YCuAl (C2/m)

YCuAl was built from YCuZn (C2/m) by replacing Zn by Al.

How was it computed?
Structure relaxed by r2SCAN in a DFT program. Relaxed separately: PBEsol.

Computing times, on virtual CPUs of a shared AMD EPYC server
Method | k-points | One run
r2SCAN | 10×10×7 | 1.8 min on 1 CPU
PBEsol | 10×10×7 | 59 s on 1 CPU
r2SCAN+rVV10 | 10×10×7 | 72 s on 1 CPU
HSE06 | 8×8×6 | 99 s on 6 CPUs
HSEsol | 8×8×6 | 1.8 min on 6 CPUs
One run is the wall time to compute the 6-atom cell from scratch, at fixed geometry with those k-points, plus any analysis of its bands, orbitals and charges, which differs between methods.

The plasma energy is the unscreened one, from the bands' slopes on the Fermi surface, which was sampled on a fine grid of its own, and not on the k-mesh. It is not the plasmon's energy, which is shifted by transitions between bands. Among metals that have been measured, Drude fits to optical data mostly come within 10% of such values for simple and noble metals. They are up to about 40% lower for transition metals and their compounds, and lower still for strongly correlated ones. The mean over directions is a root mean square. The resistivity is only the part that phonons cause in a perfect, ordered crystal, by the Boltzmann equation with harmonic phonons and no thermal expansion. In tests, half of 74 compounds measured 1.1 to 2 times r2SCAN's value, or 1.2 to 2.1 times PBEsol's, in part from their defects. A quarter measured more, carbides often several times as much, and a few about a third less than was computed. The mean over directions is the inverse of the mean conductivity, and is near a polycrystal's value.

What does the calculation predict?
Formation energy (eV/atom): r2SCAN gives −0.453, PBEsol gives −0.422
Volume per atom (Å³): r2SCAN gives 19.29, PBEsol gives 18.79
Resistivity from phonons at 300 K (mean over directions), in μΩ cm: r2SCAN gives 35.2, PBEsol gives 34.5
Drude plasma energy (mean over directions), in eV: r2SCAN gives 4.00, PBEsol gives 4.03

It has no band gap in r2SCAN. It has none in HSE06 or HSEsol either.

What has been measured?
A sample of this composition has been made, with a cell that fits P-62m (Pupo et al., 2022).

What is known of its stability?
At 0 K, r2SCAN finds no imaginary vibration in a supercell of 192 atoms.

Where are the atoms?
The crystal is monoclinic (C2/m). Its primitive cell in POSCAR format:
YCuAl
1.0
5.021 -2.1492 0.005
5.021 2.1492 0.005
-4.5964 0 5.3576
Cu Al Y
2 2 2
Direct
0.3378 0.3378 0.2869
0.6622 0.6622 0.7131
0.3304 0.3304 0.9029
0.6696 0.6696 0.0971
0.0526 0.0526 0.311
0.9474 0.9474 0.689